Crystal record: Mn3HgTe4 (R3m)

This crystal was modelled from Cd3HgS4 (R3m; itself made from CdS by substitution) by replacing S by Te, then replacing Cd by Mn.

How was it computed?
The geometry is from r2SCAN (500 eV cutoff) under symmetry constraints. Single-point runs followed with the hybrid HSE06. Values from PBEsol follow a separate relaxation.

Computing times, on virtual CPUs of a shared AMD EPYC server
Method | k-points | One run
r2SCAN | 10×10×10 | 2.7 min on 8 CPUs
PBEsol | 10×10×10 | 5.1 min on 2 CPUs
r2SCAN+rVV10 | 10×10×10 | 2 min on 4 CPUs
HSE06 | 5×5×5 | 61 s on 12 CPUs
One run is the wall time to compute the 8-atom cell from scratch, at fixed geometry with those k-points, plus any analysis of its bands, orbitals and charges, which differs between methods.

Spin-orbit coupling is left out of the properties listed below, though the crystal holds Hg and Te. The formation energy's elemental references include antiferromagnetic fcc Mn. Bulk Mn3HgTe4 was computed with parallel spins. At its relaxed geometry under PBEsol, the lower of two antiparallel starts ends about 175 meV per magnetic atom lower, so the moment, gap and stability given are not the ground state's.

What does the calculation predict?
Method | Band gap (eV) | Formation energy (eV/atom) | Spin moment per atom (μB) | Volume per atom (Å³)
r2SCAN | 0.48 | −0.464 | 1.88 | 33.08
HSE06 | 1.02 | n/a | 1.88 | n/a
PBEsol | 0.00 | 0.080 | 1.84 | 31.33

In r2SCAN the valence edge is mainly Te p; the conduction edge is mainly Hg s and Te s.

What is known of its stability?
At 0 K, the machine-learned potential MACE-MPA-0 finds no imaginary vibration in a supercell of 32 atoms.

Where are the atoms?
{"space_group": "R3m (No. 160, hexagonal axes)", "abc_angstrom": [4.552, 4.552, 44.252], "angles": [90, 90, 120], "sites": [["Te", "3a", 0, 0, 0.937], ["Te", "3a", 0, 0, 0.1878], ["Te", "3a", 0, 0, 0.4395], ["Te", "3a", 0, 0, 0.6853], ["Mn", "3a", 0, 0, 0.9994], ["Mn", "3a", 0, 0, 0.2502], ["Mn", "3a", 0, 0, 0.5014], ["Hg", "3a", 0, 0, 0.7494]]}